Relaxed structures: AlN

In AlN, every Al atom was replaced by Ga, Y or In. Each began in the structure of AlN, and the atoms and the lattice relaxed within its symmetry.

GaN (Fm-3m), held on the lattice of AlN, relaxed in PBEsol (VASP):
{"group": "Fm-3m", "cell": {"a": 4.045}, "sites": [["Ga", "4a", 0, 0, 0], ["N", "4b", 0, 0, 0.5]]}
